Relaxed structures: SbTe

In SbTe, one Sb atom in 24 (site 1 of 3) was replaced by As, Sn or Bi. All runs used one cell of 48 atoms, in which the atoms and the lattice relaxed.

SbTe (P-3m1), relaxed in r2SCAN+D3(BJ):
{"group": "P-3m1", "cell": {"a": 4.294, "c": 24.258}, "sites": [["Sb", "2c", 0, 0, 0.13], ["Sb", "2d", "1/3", "2/3", 0.4685], ["Sb", "2d", "1/3", "2/3", 0.7079], ["Te", "2c", 0, 0, 0.3621], ["Te", "2d", "1/3", "2/3", 0.2114], ["Te", "2d", "1/3", "2/3", 0.9394]]}

As substituting for Sb (site 1 of 3) in SbTe (P-3m1), 1 in 24, relaxed in r2SCAN+D3(BJ):
{"group": "P3m1", "cell": {"a": 8.569, "c": 24.223}, "sites": [["As", "1a", 0, 0, 0.1198], ["Sb", "1a", 0, 0, 0.8705], ["Sb", "1b", "1/3", "2/3", 0.4672], ["Sb", "1b", "1/3", "2/3", 0.7081], ["Sb", "1c", "2/3", "1/3", 0.2835], ["Sb", "1c", "2/3", "1/3", 0.5308], ["Sb", "3d", 0.1672, 0.3344, 0.531], ["Sb", "3d", 0.1678, 0.3356, 0.2929], ["Sb", "3d", 0.3328, 0.1664, 0.7088], ["Sb", "3d", 0.333, 0.1665, 0.468], ["Sb", "3d", 0.5002, 0.0004, 0.8718], ["Sb", "3d", 0.5021, 0.0041, 0.1318], ["Te", "1a", 0, 0, 0.3624], ["Te", "1a", 0, 0, 0.6385], ["Te", "1b", "1/3", "2/3", 0.2118], ["Te", "1b", "1/3", "2/3", 0.9426], ["Te", "1c", "2/3", "1/3", 0.0611], ["Te", "1c", "2/3", "1/3", 0.7902], ["Te", "3d", 0.1595, 0.3189, 0.062], ["Te", "3d", 0.1668, 0.3336, 0.7895], ["Te", "3d", 0.3273, 0.1636, 0.2089], ["Te", "3d", 0.3336, 0.1668, 0.9407], ["Te", "3d", 0.5002, 0.0003, 0.6384], ["Te", "3d", 0.5019, 0.0037, 0.3606]]}

As substituting for Sb (site 1 of 3) in SbTe (P-3m1), 1 in 24, relaxed in rVV10:
{"group": "P3m1", "cell": {"a": 8.793, "c": 24.138}, "sites": [["As", "1a", 0, 0, 0.1171], ["Sb", "1a", 0, 0, 0.874], ["Sb", "1b", "1/3", "2/3", 0.4666], ["Sb", "1b", "1/3", "2/3", 0.708], ["Sb", "1c", "2/3", "1/3", 0.2844], ["Sb", "1c", "2/3", "1/3", 0.5316], ["Sb", "3d", 0.1672, 0.3345, 0.5316], ["Sb", "3d", 0.1675, 0.3349, 0.2929], ["Sb", "3d", 0.3329, 0.1664, 0.7084], ["Sb", "3d", 0.3332, 0.1666, 0.4675], ["Sb", "3d", 0.5001, 0.0002, 0.8752], ["Sb", "3d", 0.5017, 0.0033, 0.1282], ["Te", "1a", 0, 0, 0.3636], ["Te", "1a", 0, 0, 0.637], ["Te", "1b", "1/3", "2/3", 0.2101], ["Te", "1b", "1/3", "2/3", 0.9477], ["Te", "1c", "2/3", "1/3", 0.0564], ["Te", "1c", "2/3", "1/3", 0.7918], ["Te", "3d", 0.1603, 0.3206, 0.0574], ["Te", "3d", 0.1668, 0.3337, 0.791], ["Te", "3d", 0.3271, 0.1636, 0.2074], ["Te", "3d", 0.3333, 0.1667, 0.9454], ["Te", "3d", 0.5001, 0.0002, 0.637], ["Te", "3d", 0.5018, 0.0037, 0.3619]]}

As substituting for Sb (site 1 of 3) in SbTe (P-3m1), 1 in 24, relaxed in r2SCAN+rVV10:
{"group": "P3m1", "cell": {"a": 8.579, "c": 24.235}, "sites": [["As", "1a", 0, 0, 0.12], ["Sb", "1a", 0, 0, 0.8705], ["Sb", "1b", "1/3", "2/3", 0.4671], ["Sb", "1b", "1/3", "2/3", 0.708], ["Sb", "1c", "2/3", "1/3", 0.2837], ["Sb", "1c", "2/3", "1/3", 0.5309], ["Sb", "3d", 0.1672, 0.3345, 0.531], ["Sb", "3d", 0.1677, 0.3355, 0.2931], ["Sb", "3d", 0.3329, 0.1664, 0.7086], ["Sb", "3d", 0.333, 0.1665, 0.4679], ["Sb", "3d", 0.5002, 0.0004, 0.8716], ["Sb", "3d", 0.502, 0.004, 0.1319], ["Te", "1a", 0, 0, 0.3627], ["Te", "1a", 0, 0, 0.6382], ["Te", "1b", "1/3", "2/3", 0.212], ["Te", "1b", "1/3", "2/3", 0.9425], ["Te", "1c", "2/3", "1/3", 0.0612], ["Te", "1c", "2/3", "1/3", 0.7901], ["Te", "3d", 0.1595, 0.319, 0.0621], ["Te", "3d", 0.1668, 0.3335, 0.7894], ["Te", "3d", 0.3271, 0.1635, 0.209], ["Te", "3d", 0.3336, 0.1668, 0.9407], ["Te", "3d", 0.5001, 0.0003, 0.6381], ["Te", "3d", 0.5019, 0.0038, 0.3608]]}

Sn substituting for Sb (site 1 of 3) in SbTe (P-3m1), 1 in 24, relaxed in r2SCAN+D3(BJ):
{"group": "P3m1", "cell": {"a": 8.572, "c": 24.209}, "sites": [["Sb", "1a", 0, 0, 0.8705], ["Sb", "1b", "1/3", "2/3", 0.4671], ["Sb", "1b", "1/3", "2/3", 0.7072], ["Sb", "1c", "2/3", "1/3", 0.288], ["Sb", "1c", "2/3", "1/3", 0.5314], ["Sb", "3d", 0.0004, 0.5002, 0.8707], ["Sb", "3d", 0.0021, 0.5011, 0.129], ["Sb", "3d", 0.167, 0.334, 0.5308], ["Sb", "3d", 0.1672, 0.3343, 0.2937], ["Sb", "3d", 0.3335, 0.1667, 0.7076], ["Sb", "3d", 0.334, 0.167, 0.4682], ["Sn", "1a", 0, 0, 0.1293], ["Te", "1a", 0, 0, 0.3637], ["Te", "1a", 0, 0, 0.6373], ["Te", "1b", "1/3", "2/3", 0.2118], ["Te", "1b", "1/3", "2/3", 0.9402], ["Te", "1c", "2/3", "1/3", 0.0598], ["Te", "1c", "2/3", "1/3", 0.7884], ["Te", "3d", 0.0003, 0.5001, 0.6371], ["Te", "3d", 0.1666, 0.3333, 0.7886], ["Te", "3d", 0.1687, 0.3373, 0.0596], ["Te", "3d", 0.3328, 0.1664, 0.9405], ["Te", "3d", 0.334, 0.167, 0.2128], ["Te", "3d", 0.5004, 0.0008, 0.3631]]}

Sn substituting for Sb (site 1 of 3) in SbTe (P-3m1), 1 in 24, relaxed in rVV10:
{"group": "P3m1", "cell": {"a": 8.797, "c": 24.196}, "sites": [["Sb", "1a", 0, 0, 0.8736], ["Sb", "1b", "1/3", "2/3", 0.4673], ["Sb", "1b", "1/3", "2/3", 0.707], ["Sb", "1c", "2/3", "1/3", 0.2887], ["Sb", "1c", "2/3", "1/3", 0.532], ["Sb", "3d", 0.0005, 0.5002, 0.874], ["Sb", "3d", 0.0022, 0.5011, 0.1255], ["Sb", "3d", 0.1669, 0.3337, 0.5316], ["Sb", "3d", 0.1669, 0.3338, 0.2933], ["Sb", "3d", 0.3334, 0.1667, 0.7077], ["Sb", "3d", 0.334, 0.167, 0.468], ["Sn", "1a", 0, 0, 0.1268], ["Te", "1a", 0, 0, 0.3642], ["Te", "1a", 0, 0, 0.6364], ["Te", "1b", "1/3", "2/3", 0.21], ["Te", "1b", "1/3", "2/3", 0.9441], ["Te", "1c", "2/3", "1/3", 0.0553], ["Te", "1c", "2/3", "1/3", 0.7897], ["Te", "3d", 0.0003, 0.5001, 0.6362], ["Te", "3d", 0.1665, 0.3331, 0.79], ["Te", "3d", 0.1685, 0.3369, 0.0551], ["Te", "3d", 0.3328, 0.1664, 0.9447], ["Te", "3d", 0.335, 0.1675, 0.2114], ["Te", "3d", 0.5002, 0.0003, 0.364]]}

Sn substituting for Sb (site 1 of 3) in SbTe (P-3m1), 1 in 24, relaxed in r2SCAN+rVV10:
{"group": "P3m1", "cell": {"a": 8.581, "c": 24.227}, "sites": [["Sb", "1a", 0, 0, 0.8706], ["Sb", "1b", "1/3", "2/3", 0.4673], ["Sb", "1b", "1/3", "2/3", 0.7072], ["Sb", "1c", "2/3", "1/3", 0.2882], ["Sb", "1c", "2/3", "1/3", 0.5315], ["Sb", "3d", 0.0004, 0.5002, 0.8708], ["Sb", "3d", 0.0021, 0.5011, 0.1289], ["Sb", "3d", 0.167, 0.334, 0.5309], ["Sb", "3d", 0.1671, 0.3342, 0.2936], ["Sb", "3d", 0.3335, 0.1667, 0.7076], ["Sb", "3d", 0.334, 0.167, 0.4682], ["Sn", "1a", 0, 0, 0.1293], ["Te", "1a", 0, 0, 0.3637], ["Te", "1a", 0, 0, 0.6372], ["Te", "1b", "1/3", "2/3", 0.2117], ["Te", "1b", "1/3", "2/3", 0.9403], ["Te", "1c", "2/3", "1/3", 0.0596], ["Te", "1c", "2/3", "1/3", 0.7885], ["Te", "3d", 0.0003, 0.5001, 0.6371], ["Te", "3d", 0.1666, 0.3332, 0.7887], ["Te", "3d", 0.1687, 0.3373, 0.0594], ["Te", "3d", 0.3328, 0.1664, 0.9407], ["Te", "3d", 0.3341, 0.167, 0.2127], ["Te", "3d", 0.5004, 0.0008, 0.3632]]}

Bi substituting for Sb (site 1 of 3) in SbTe (P-3m1), 1 in 24, relaxed in r2SCAN+D3(BJ):
{"group": "P3m1", "cell": {"a": 8.602, "c": 24.266}, "sites": [["Bi", "1a", 0, 0, 0.1317], ["Sb", "1a", 0, 0, 0.8699], ["Sb", "1b", "1/3", "2/3", 0.4693], ["Sb", "1b", "1/3", "2/3", 0.7078], ["Sb", "1c", "2/3", "1/3", 0.2963], ["Sb", "1c", "2/3", "1/3", 0.5317], ["Sb", "3d", 0.0001, 0.5, 0.8693], ["Sb", "3d", 0.0019, 0.501, 0.1292], ["Sb", "3d", 0.1663, 0.3326, 0.2919], ["Sb", "3d", 0.1664, 0.3328, 0.5318], ["Sb", "3d", 0.3334, 0.1667, 0.4688], ["Sb", "3d", 0.3335, 0.1668, 0.7075], ["Te", "1a", 0, 0, 0.362], ["Te", "1a", 0, 0, 0.6377], ["Te", "1b", "1/3", "2/3", 0.2114], ["Te", "1b", "1/3", "2/3", 0.9378], ["Te", "1c", "2/3", "1/3", 0.0604], ["Te", "1c", "2/3", "1/3", 0.7878], ["Te", "3d", 0.0001, 0.5, 0.6378], ["Te", "3d", 0.0018, 0.5009, 0.363], ["Te", "3d", 0.1666, 0.3333, 0.7882], ["Te", "3d", 0.1703, 0.3407, 0.0596], ["Te", "3d", 0.3332, 0.1666, 0.9389], ["Te", "3d", 0.3368, 0.1684, 0.2128]]}

Bi substituting for Sb (site 1 of 3) in SbTe (P-3m1), 1 in 24, relaxed in rVV10:
{"group": "P3m1", "cell": {"a": 8.827, "c": 24.18}, "sites": [["Bi", "1a", 0, 0, 0.1283], ["Sb", "1a", 0, 0, 0.8737], ["Sb", "1b", "1/3", "2/3", 0.4686], ["Sb", "1b", "1/3", "2/3", 0.7078], ["Sb", "1c", "2/3", "1/3", 0.2958], ["Sb", "1c", "2/3", "1/3", 0.5321], ["Sb", "3d", 0.0015, 0.5008, 0.1256], ["Sb", "3d", 0.1664, 0.3327, 0.292], ["Sb", "3d", 0.1664, 0.3329, 0.5322], ["Sb", "3d", 0.3333, 0.1667, 0.4682], ["Sb", "3d", 0.3335, 0.1667, 0.7075], ["Sb", "3d", 0.5, 0.0001, 0.873], ["Te", "1a", 0, 0, 0.3631], ["Te", "1a", 0, 0, 0.6367], ["Te", "1b", "1/3", "2/3", 0.2097], ["Te", "1b", "1/3", "2/3", 0.9426], ["Te", "1c", "2/3", "1/3", 0.0555], ["Te", "1c", "2/3", "1/3", 0.7896], ["Te", "3d", 0.0001, 0.5, 0.6367], ["Te", "3d", 0.0016, 0.5008, 0.364], ["Te", "3d", 0.1666, 0.3332, 0.79], ["Te", "3d", 0.1696, 0.3391, 0.0549], ["Te", "3d", 0.3333, 0.1666, 0.9439], ["Te", "3d", 0.3364, 0.1682, 0.2109]]}

Bi substituting for Sb (site 1 of 3) in SbTe (P-3m1), 1 in 24, relaxed in r2SCAN+rVV10:
{"group": "P3m1", "cell": {"a": 8.613, "c": 24.27}, "sites": [["Bi", "1a", 0, 0, 0.1316], ["Sb", "1a", 0, 0, 0.8701], ["Sb", "1b", "1/3", "2/3", 0.4692], ["Sb", "1b", "1/3", "2/3", 0.7079], ["Sb", "1c", "2/3", "1/3", 0.2962], ["Sb", "1c", "2/3", "1/3", 0.5317], ["Sb", "3d", 0.0001, 0.5001, 0.8694], ["Sb", "3d", 0.0019, 0.5009, 0.1291], ["Sb", "3d", 0.1663, 0.3326, 0.2919], ["Sb", "3d", 0.1664, 0.3328, 0.5318], ["Sb", "3d", 0.3334, 0.1667, 0.4687], ["Sb", "3d", 0.3336, 0.1668, 0.7076], ["Te", "1a", 0, 0, 0.362], ["Te", "1a", 0, 0, 0.6377], ["Te", "1b", "1/3", "2/3", 0.2113], ["Te", "1b", "1/3", "2/3", 0.938], ["Te", "1c", "2/3", "1/3", 0.0602], ["Te", "1c", "2/3", "1/3", 0.788], ["Te", "3d", 0.0001, 0.5, 0.6377], ["Te", "3d", 0.0019, 0.501, 0.3631], ["Te", "3d", 0.1666, 0.3333, 0.7883], ["Te", "3d", 0.1703, 0.3405, 0.0594], ["Te", "3d", 0.3332, 0.1666, 0.9391], ["Te", "3d", 0.3368, 0.1684, 0.2127]]}
